Crystal record: Ni2Au2Sn3 (Amm2)

This crystal was built from Ni2Cu2Sn3 (Cm; itself made from Cu by substitution) by replacing Cu by Au.

Method
The geometry is from PBEsol (our DFT code, 420 eV cutoff) under symmetry constraints. Values from the hybrid HSE06 (our DFT code) and the machine-learned potential PET-OMat-S follow a separate relaxation.

Computing times, on virtual CPUs of a shared AMD EPYC server
Method | k-points | One run
PBEsol (our DFT code) | 9×9×9 | 1.8 min on 1 CPU
r2SCAN (our DFT code) | 9×9×9 | 1.8 min on 1 CPU
HSE06 (our DFT code) | 7×7×7 | 66 s on 8 CPUs
PET-OMat-S | n/a | under 1 s on 1 CPU
One run is the wall time to compute the 7-atom cell from scratch, at fixed geometry with those k-points, plus any analysis of its bands, orbitals and charges, which differs between methods.

A machine-learned potential finds that this structure, once disturbed, distorts and gains at least 84 meV per atom. The properties listed below are for a state with no moment on Ni. HSE06 tends to make a metal's bands too wide and its moments too large, so a GGA is often nearer to measurement. The density of states is a broadened average over interpolated bands, and can be 20% or more from the value at the Fermi level itself.

Structure
The crystal is orthorhombic (Amm2). Its primitive cell in extended XYZ format, in Å:
7
Lattice="0.0909 0 -3.9224 0 -3.9727 0 -8.3696 1.9863 -0.1939" pbc="T T T"
Ni -6.32 0 -0.987
Ni -6.259 -1.986 -2.948
Au -2.332 0 -0.895
Au -4.438 0 -2.906
Sn -7.938 -1.986 -1.025
Sn -1.415 -1.986 -2.836
Sn -4.505 -1.986 -0.945

Properties
Formation energy (eV/atom): PBEsol gives −0.028, HSE06 gives 0.029, PET-OMat-S gives −0.009
Volume per atom (Å³): PBEsol gives 18.64, HSE06 gives 18.93, PET-OMat-S gives 19.55
Bulk modulus (GPa): PBEsol gives 100, PET-OMat-S gives 86
Density of states at E_F (states/eV per atom): PBEsol gives 0.57, HSE06 gives 0.42
Shear modulus (GPa): PBEsol gives 24, PET-OMat-S gives 19
Debye temperature from elasticity (K): PBEsol gives 188, PET-OMat-S gives 167

It has no band gap in PBEsol. It has none in HSE06 either. VdW-DF2 in the program VASP has no result, as its relaxation didn't settle in 14 steps.

Stability
At 0 K, PBEsol finds no imaginary vibration at the zone centre, though r2SCAN in our DFT code finds a vibration that is very soft or unstable.